Relaxed structures: La2PdCu3Sn4

In La2PdCu3Sn4, one Sn atom in 12 (site 2 of 3) was replaced by Ge or Sb. All runs used one cell of 30 atoms, in which the atoms and the lattice relaxed.

La2PdCu3Sn4 (C222), relaxed in r2SCAN+SOC:
{"group": "C222", "cell": {"a": 6.416, "b": 6.43, "c": 10.567}, "sites": [["Cu", "2b", 0, 0.5, 0], ["Cu", "4k", 0.25, 0.25, 0.3698], ["La", "4k", 0.25, 0.25, 0.7576], ["Pd", "2a", 0, 0, 0], ["Sn", "2c", 0, 0.5, 0.5], ["Sn", "2d", 0, 0, 0.5], ["Sn", "4k", 0.25, 0.25, 0.1285]]}

Ge substituting for Sn (site 2 of 3) in La2PdCu3Sn4 (C222), 1 in 12, relaxed in r2SCAN:
{"group": "C222", "cell": {"a": 6.405, "b": 19.247, "c": 10.489}, "sites": [["Cu", "2b", 0, 0.5, 0], ["Cu", "4g", 0, 0.1648, 0], ["Cu", "4k", 0.25, 0.25, 0.6299], ["Cu", "8l", 0.2369, 0.0791, 0.3762], ["Ge", "2d", 0, 0, 0.5], ["La", "4k", 0.25, 0.25, 0.2423], ["La", "8l", 0.2468, 0.0826, 0.752], ["Pd", "2a", 0, 0, 0], ["Pd", "4g", 0, 0.335, 0], ["Sn", "2c", 0, 0.5, 0.5], ["Sn", "4h", 0, 0.1671, 0.5], ["Sn", "4h", 0, 0.3343, 0.5], ["Sn", "4k", 0.25, 0.25, 0.8731], ["Sn", "8l", 0.2493, 0.4173, 0.132]]}

Ge substituting for Sn (site 2 of 3) in La2PdCu3Sn4 (C222), 1 in 12, relaxed in PBEsol:
{"group": "C222", "cell": {"a": 6.343, "b": 19.058, "c": 10.393}, "sites": [["Cu", "2b", 0, 0.5, 0], ["Cu", "4g", 0, 0.1645, 0], ["Cu", "4k", 0.25, 0.25, 0.6302], ["Cu", "8l", 0.2369, 0.0791, 0.3762], ["Ge", "2d", 0, 0, 0.5], ["La", "4k", 0.25, 0.25, 0.2428], ["La", "8l", 0.2469, 0.0827, 0.7517], ["Pd", "2a", 0, 0, 0], ["Pd", "4g", 0, 0.3352, 0], ["Sn", "2c", 0, 0.5, 0.5], ["Sn", "4h", 0, 0.1671, 0.5], ["Sn", "4h", 0, 0.3343, 0.5], ["Sn", "4k", 0.25, 0.25, 0.8726], ["Sn", "8l", 0.2492, 0.4173, 0.1331]]}

Ge substituting for Sn (site 2 of 3) in La2PdCu3Sn4 (C222), 1 in 12, relaxed in r2SCAN+SOC:
{"group": "C222", "cell": {"a": 6.404, "b": 19.244, "c": 10.486}, "sites": [["Cu", "2b", 0, 0.5, 0], ["Cu", "4g", 0, 0.1648, 0], ["Cu", "4k", 0.25, 0.25, 0.63], ["Cu", "8l", 0.2369, 0.0791, 0.3761], ["Ge", "2d", 0, 0, 0.5], ["La", "4k", 0.25, 0.25, 0.2423], ["La", "8l", 0.2469, 0.0826, 0.7522], ["Pd", "2a", 0, 0, 0], ["Pd", "4g", 0, 0.335, 0], ["Sn", "2c", 0, 0.5, 0.5], ["Sn", "4h", 0, 0.1671, 0.5], ["Sn", "4h", 0, 0.3343, 0.5], ["Sn", "4k", 0.25, 0.25, 0.8732], ["Sn", "8l", 0.2493, 0.4173, 0.132]]}

Ge substituting for Sn (site 2 of 3) in La2PdCu3Sn4 (C222), 1 in 12, relaxed in HSE06:
{"group": "C222", "cell": {"a": 6.403, "b": 19.249, "c": 10.548}, "sites": [["Cu", "2b", 0, 0.5, 0], ["Cu", "4g", 0, 0.165, 0], ["Cu", "4k", 0.25, 0.25, 0.6321], ["Cu", "8l", 0.2377, 0.0794, 0.3736], ["Ge", "2d", 0, 0, 0.5], ["La", "4k", 0.25, 0.25, 0.2421], ["La", "8l", 0.2473, 0.0825, 0.7525], ["Pd", "2a", 0, 0, 0], ["Pd", "4g", 0, 0.3348, 0], ["Sn", "2c", 0, 0.5, 0.5], ["Sn", "4h", 0, 0.167, 0.5], ["Sn", "4h", 0, 0.334, 0.5], ["Sn", "4k", 0.25, 0.25, 0.8745], ["Sn", "8l", 0.2494, 0.4172, 0.1304]]}

Ge substituting for Sn (site 2 of 3) in La2PdCu3Sn4 (C222), 1 in 12, relaxed in HISS:
{"group": "C222", "cell": {"a": 6.387, "b": 19.202, "c": 10.54}, "sites": [["Cu", "2b", 0, 0.5, 0], ["Cu", "4g", 0, 0.1651, 0], ["Cu", "4k", 0.25, 0.25, 0.6326], ["Cu", "8l", 0.2381, 0.0795, 0.3731], ["Ge", "2d", 0, 0, 0.5], ["La", "4k", 0.25, 0.25, 0.2421], ["La", "8l", 0.2474, 0.0825, 0.7525], ["Pd", "2a", 0, 0, 0], ["Pd", "4g", 0, 0.3348, 0], ["Sn", "2c", 0, 0.5, 0.5], ["Sn", "4h", 0, 0.1671, 0.5], ["Sn", "4h", 0, 0.3338, 0.5], ["Sn", "4k", 0.25, 0.25, 0.875], ["Sn", "8l", 0.2495, 0.4171, 0.1297]]}

Sb substituting for Sn (site 2 of 3) in La2PdCu3Sn4 (C222), 1 in 12, relaxed in r2SCAN:
{"group": "C222", "cell": {"a": 6.458, "b": 19.355, "c": 10.496}, "sites": [["Cu", "2b", 0, 0.5, 0], ["Cu", "4g", 0, 0.1655, 0], ["Cu", "4k", 0.25, 0.25, 0.6317], ["Cu", "8l", 0.2493, 0.0845, 0.3723], ["La", "4k", 0.25, 0.25, 0.2404], ["La", "8l", 0.2492, 0.4165, 0.7572], ["Pd", "2a", 0, 0, 0], ["Pd", "4g", 0, 0.3346, 0], ["Sb", "2d", 0, 0, 0.5], ["Sn", "2c", 0, 0.5, 0.5], ["Sn", "4h", 0, 0.169, 0.5], ["Sn", "4h", 0, 0.3323, 0.5], ["Sn", "4k", 0.25, 0.25, 0.8744], ["Sn", "8l", 0.2495, 0.0829, 0.129]]}

Sb substituting for Sn (site 2 of 3) in La2PdCu3Sn4 (C222), 1 in 12, relaxed in PBEsol:
{"group": "C222", "cell": {"a": 6.376, "b": 19.126, "c": 10.446}, "sites": [["Cu", "2b", 0, 0.5, 0], ["Cu", "4g", 0, 0.1653, 0], ["Cu", "4k", 0.25, 0.25, 0.6326], ["Cu", "8l", 0.2492, 0.0843, 0.3717], ["La", "4k", 0.25, 0.25, 0.2414], ["La", "8l", 0.2493, 0.4165, 0.756], ["Pd", "2a", 0, 0, 0], ["Pd", "4g", 0, 0.3348, 0], ["Sb", "2d", 0, 0, 0.5], ["Sn", "2c", 0, 0.5, 0.5], ["Sn", "4h", 0, 0.1688, 0.5], ["Sn", "4h", 0, 0.3324, 0.5], ["Sn", "4k", 0.25, 0.25, 0.8735], ["Sn", "8l", 0.2495, 0.0828, 0.1304]]}

Sb substituting for Sn (site 2 of 3) in La2PdCu3Sn4 (C222), 1 in 12, relaxed in r2SCAN+SOC:
{"group": "C222", "cell": {"a": 6.457, "b": 19.35, "c": 10.496}, "sites": [["Cu", "2b", 0, 0.5, 0], ["Cu", "4g", 0, 0.1655, 0], ["Cu", "4k", 0.25, 0.25, 0.6318], ["Cu", "8l", 0.2494, 0.0846, 0.3722], ["La", "4k", 0.25, 0.25, 0.2404], ["La", "8l", 0.2492, 0.4165, 0.7572], ["Pd", "2a", 0, 0, 0], ["Pd", "4g", 0, 0.3346, 0], ["Sb", "2d", 0, 0, 0.5], ["Sn", "2c", 0, 0.5, 0.5], ["Sn", "4h", 0, 0.169, 0.5], ["Sn", "4h", 0, 0.3323, 0.5], ["Sn", "4k", 0.25, 0.25, 0.8744], ["Sn", "8l", 0.2495, 0.0829, 0.1291]]}

Sb substituting for Sn (site 2 of 3) in La2PdCu3Sn4 (C222), 1 in 12, relaxed in HSE06:
{"group": "C222", "cell": {"a": 6.464, "b": 19.347, "c": 10.548}, "sites": [["Cu", "2b", 0, 0.5, 0], ["Cu", "4g", 0, 0.1655, 0], ["Cu", "4k", 0.25, 0.25, 0.6344], ["Cu", "8l", 0.2493, 0.0847, 0.3698], ["La", "4k", 0.25, 0.25, 0.2401], ["La", "8l", 0.249, 0.4167, 0.7575], ["Pd", "2a", 0, 0, 0], ["Pd", "4g", 0, 0.3345, 0], ["Sb", "2d", 0, 0, 0.5], ["Sn", "2c", 0, 0.5, 0.5], ["Sn", "4h", 0, 0.169, 0.5], ["Sn", "4h", 0, 0.3322, 0.5], ["Sn", "4k", 0.25, 0.25, 0.8765], ["Sn", "8l", 0.2497, 0.0829, 0.1272]]}

Sb substituting for Sn (site 2 of 3) in La2PdCu3Sn4 (C222), 1 in 12, relaxed in HISS:
{"group": "C222", "cell": {"a": 6.447, "b": 19.299, "c": 10.54}, "sites": [["Cu", "2b", 0, 0.5, 0], ["Cu", "4g", 0, 0.1655, 0], ["Cu", "4k", 0.25, 0.25, 0.6351], ["Cu", "8l", 0.2491, 0.0848, 0.3693], ["La", "4k", 0.25, 0.25, 0.2401], ["La", "8l", 0.249, 0.4167, 0.7574], ["Pd", "2a", 0, 0, 0], ["Pd", "4g", 0, 0.3346, 0], ["Sb", "2d", 0, 0, 0.5], ["Sn", "2c", 0, 0.5, 0.5], ["Sn", "4h", 0, 0.1693, 0.5], ["Sn", "4h", 0, 0.3321, 0.5], ["Sn", "4k", 0.25, 0.25, 0.8772], ["Sn", "8l", 0.2497, 0.0829, 0.1266]]}
